Relaxed structures: TlCl

In TlCl, every Cl atom was replaced by F, Br or I. Each began in the structure of TlCl, and the atoms and the lattice relaxed within its symmetry.

TlF (Fm-3m), unstable to distortion according to a learned potential, relaxed in PBE (ABINIT):
{"group": "Fm-3m", "cell": {"a": 5.683}, "sites": [["F", "4b", 0, 0, 0.5], ["Tl", "4a", 0, 0, 0]]}

TlBr (Fm-3m), held on the lattice of TlCl, relaxed in PBE (ABINIT):
{"group": "Fm-3m", "cell": {"a": 6.529}, "sites": [["Br", "4b", 0, 0, 0.5], ["Tl", "4a", 0, 0, 0]]}
